Orthorhombic MgTaVO6 from first principles

MgTaVO6 was modelled from MgV2O6 (Amm2) by replacing 50% of the V by Ta in an ordered pattern.

VASP relaxed the cell in PBEsol, with PBE PAW potentials (O, Mg, V_sv, Ta_pv), a 520 eV cutoff, Gaussian smearing of 0.02 eV. That geometry also served for the hybrid HSE06 (our DFT code). A copy was also relaxed with PBE+U (our DFT code; an effective U of 3.1 eV on V d (orthogonalised atomic orbitals)).

Computing times, on virtual CPUs of a shared Intel Xeon (Granite Rapids) server
Method | k-points | One run
PBEsol (VASP) | 6×6×6 | not given
PBE+U (our DFT code) | 6×6×6 | 36 s on 1 CPU
r2SCAN (our DFT code) | 6×6×6 | 75 s on 1 CPU
HSE06 (our DFT code) | 3×3×3 | 72 s on 1 CPU
One run is the wall time to compute the 9-atom cell from scratch, at fixed geometry with those k-points, plus any analysis of its bands, orbitals and charges, which differs between methods.

The HSE06 k-mesh misses a band edge, which was reached by a step of 0.08 eV along the PBEsol bands.

data_MgTaVO6
_symmetry_space_group_name_H-M 'Amm2'
_symmetry_Int_Tables_number 38
_cell_length_a 5.41
_cell_length_b 5.503
_cell_length_c 9.464
_cell_angle_alpha 90
_cell_angle_beta 90
_cell_angle_gamma 90
loop_
_atom_site_label
_atom_site_fract_x
_atom_site_fract_y
_atom_site_fract_z
O1 0.2312 0.2753 0.4989
O2 0.5 0 0.7538
O3 0 0 0.2346
Mg1 0 0 0.4449
Ta1 0.5 0 0.9375
V1 0 0 0.0614

At 0 K, PBEsol finds no imaginary vibration at the zone centre, though the machine-learned potential MACE-MPA-0+D3(BJ) finds a vibration that is very soft or unstable. Its PBEsol energy of mixing from MgV2O6 and MgTa2O6 in the Amm2 structure is +11 meV/atom.

Method | Band gap (eV) | Formation energy (eV/atom) | Volume per atom (Å³) | Mean static permittivity
PBEsol | 1.79 | −2.588 | 15.65 | 8.5
HSE06 | 3.50 | n/a | n/a | n/a
PBE+U | 2.28 | n/a | 16.22 | n/a

In PBEsol the gap is nearly direct; the valence edge is mainly O p; the conduction edge is mainly V d.